Crystal record: Ta5W2CN6 (P3m1)

The starting structure is that of TaN (P-6m2), with 1/7 of the N replaced by C and 2/7 of the Ta replaced by W in one ordered arrangement.

How was it computed?
Structure relaxed by r2SCAN in our DFT code. Relaxed separately: PBEsol (our DFT code), the machine-learned potential MACE-MPA-0 and the hybrid HSE06 (our DFT code).

Computing times, on virtual CPUs of a shared AMD EPYC server
Method | k-points | One run
r2SCAN (our DFT code) | 12×12×2 | 77 s on 1 CPU
r2SCAN (VASP) | 12×12×2 | not given
PBEsol (our DFT code) | 12×12×2 | 43 s on 1 CPU
r2SCAN+SOC (our DFT code) | 12×12×2 | 89 s on 2 CPUs
HSE06 (our DFT code) | 11×11×2 | 60 s on 6 CPUs
MACE-MPA-0 | n/a | under 1 s on 1 CPU
One run is the wall time to compute the 14-atom cell from scratch, at fixed geometry with those k-points, plus any analysis of its bands, orbitals and charges, which differs between methods.

The formation energy's elemental references include diamond-cubic C. HSE06 tends to make a metal's bands too wide and its moments too large, so a GGA is often nearer to measurement. The density of states is a broadened average over interpolated bands, and can be 20% or more from the value at the Fermi level itself.

Where are the atoms?
The crystal is trigonal (P3m1). Its primitive cell in POSCAR format:
Ta5W2CN6
1.0
2.9379 0 0
-1.469 2.5443 0
0 0 20.0393
C N Ta W
1 6 5 2
Direct
0 0 0.2851
0 0 0.9958
0 0 0.1379
0 0 0.4316
0 0 0.5746
0 0 0.7177
0 0 0.8569
0.3333 0.6667 0.0692
0.3333 0.6667 0.2145
0.3333 0.6667 0.3561
0.3333 0.6667 0.5011
0.3333 0.6667 0.6451
0.3333 0.6667 0.7878
0.3333 0.6667 0.9266

What does the calculation predict?
Formation energy (eV/atom): r2SCAN gives −0.862, PBEsol gives −0.890, MACE-MPA-0 gives −0.703, HSE06 gives −0.791
Bulk modulus (GPa): PBEsol gives 363, MACE-MPA-0 gives 353
Density of states within 0.4 eV of E_F (states/eV per atom): r2SCAN gives 0.29, PBEsol gives 0.30, HSE06 gives 0.24
Shear modulus (GPa): PBEsol gives 203, MACE-MPA-0 gives 128

What is known of its stability?
At 0 K, PBEsol finds no imaginary vibration at the zone centre.